Relaxed structures: Mo3S4SeTe

One point defect at a time was put into Mo3S4SeTe: Se-on-S antisite (site 2 of 4); Te interstitial. The perfect cell has 27 atoms. Its lattice was held, and the atoms relaxed.

A neutral Se-on-S antisite (site 2 of 4) in Mo3S4SeTe (Cm), 27-atom cell, relaxed in r2SCAN+D3(BJ):
27
Lattice="-6.5313 4.8787 0.0408 6.5313 4.8787 -0.0408 -1.107 -4.8787 -8.3275" pbc="T T T"
Mo -1.122 -1.626 -8.284
Mo -1.109 1.626 -8.295
Mo -1.109 4.879 -8.295
S 0.487 -3.251 -7.545
S 0.487 -0.002 -7.545
S 0.493 3.252 -7.548
Se -2.715 0.011 -7.193
Se 3.816 1.615 -7.234
Se -2.702 3.252 -7.182
Mo 5.729 1.605 -5.58
Mo -0.802 0.021 -5.539
Mo -0.785 3.252 -5.53
S 0.828 -1.626 -4.88
S 0.872 1.624 -4.884
S 0.872 4.881 -4.884
S -2.174 1.642 -4.404
Se 4.194 3.252 -4.427
S -2.174 4.863 -4.404
Mo -0.362 -1.626 -2.807
Mo -0.355 1.627 -2.828
Mo -0.355 4.878 -2.828
Te 1.671 3.252 -2.071
Te -4.849 4.878 -2.056
Te 1.683 6.506 -2.096
S -1.685 3.252 -1.672
S 4.848 4.885 -1.705
S -1.684 6.499 -1.664

A neutral Se-on-S antisite (site 2 of 4) in Mo3S4SeTe (Cm), 27-atom cell, relaxed in PBE+D3(BJ):
27
Lattice="-6.367 4.8493 0.0115 6.367 4.8493 -0.0115 -1.1162 -4.8493 -8.2683" pbc="T T T"
Mo -1.134 -1.616 -8.222
Mo -1.118 1.616 -8.236
Mo -1.118 4.85 -8.236
S 0.494 -3.231 -7.503
S 0.494 -0.002 -7.503
S 0.501 3.233 -7.507
Se -2.739 0.013 -7.131
Se 3.628 1.603 -7.143
Se -2.725 3.233 -7.122
Mo -0.801 0.021 -5.502
Mo 5.566 1.595 -5.514
Mo -0.784 3.233 -5.493
S 0.841 -1.616 -4.849
S 0.883 1.614 -4.85
S 0.883 4.851 -4.85
S -2.188 1.632 -4.374
Se 4.013 3.233 -4.37
S -2.188 4.834 -4.374
Mo -0.37 -1.616 -2.786
Mo -0.365 1.617 -2.805
Mo -0.365 4.849 -2.805
Te 1.674 3.233 -2.056
Te -4.678 4.849 -2.078
Te 1.689 6.466 -2.09
S 4.666 4.855 -1.655
S -1.703 3.233 -1.649
S -1.701 6.461 -1.643

A neutral Te interstitial in Mo3S4SeTe (Cm), 27-atom cell, relaxed in r2SCAN+D3(BJ):
28
Lattice="-6.5313 4.8787 0.0408 6.5313 4.8787 -0.0408 -1.107 -4.8787 -8.3275" pbc="T T T"
Mo -1.055 1.626 -8.298
Te 3.277 1.626 -8.121
S 0.33 -3.252 -7.534
S 0.492 -0.026 -7.547
S 0.492 3.278 -7.547
Se -2.714 0.008 -7.23
Se -2.714 3.244 -7.23
Se 3.116 1.626 -5.742
Mo -0.826 -0.024 -5.552
Mo -0.826 3.277 -5.552
Mo -0.772 6.505 -5.421
S 0.939 -1.604 -4.953
S 0.939 4.857 -4.953
S 0.687 1.626 -4.89
S -2.209 1.626 -4.417
S 4.487 3.306 -4.302
S -2.044 4.825 -4.261
Mo -0.177 4.871 -2.853
Mo -0.346 1.626 -2.833
Mo -6.709 3.26 -2.812
Te 1.785 3.211 -2.099
Te -4.747 4.92 -2.058
Te 1.823 6.505 -2.082
S 4.893 4.767 -1.862
S -1.638 3.364 -1.821
S -1.535 6.505 -1.72
Mo -0.024 3.305 -0.078
Mo 6.507 4.826 -0.119

A neutral Te interstitial in Mo3S4SeTe (Cm), 27-atom cell, relaxed in PBE+D3(BJ):
28
Lattice="-6.367 4.8493 0.0115 6.367 4.8493 -0.0115 -1.1162 -4.8493 -8.2683" pbc="T T T"
Mo -1.07 1.616 -8.238
Te 3.105 1.616 -8.052
S 0.362 -3.233 -7.502
S 0.493 -0.026 -7.5
S 0.493 3.259 -7.5
Se -2.748 0.005 -7.175
Se -2.748 3.228 -7.175
Se 2.993 1.616 -5.657
Mo -0.844 -0.035 -5.519
Mo -0.844 3.268 -5.519
Mo -0.736 6.466 -5.392
S 0.96 -1.579 -4.923
S 0.96 4.812 -4.923
S 0.649 1.616 -4.85
S -2.232 1.616 -4.383
S 4.316 3.274 -4.239
S -2.051 4.808 -4.227
Mo -0.367 1.617 -2.794
Mo -6.543 3.242 -2.821
Mo -0.176 4.841 -2.832
Te 1.792 3.187 -2.084
Te -4.576 4.895 -2.073
Te 1.83 6.466 -2.075
S -1.657 3.361 -1.8
S 4.71 4.721 -1.812
S -1.547 6.466 -1.705
Mo -0.022 3.285 -0.074
Mo 6.345 4.797 -0.085
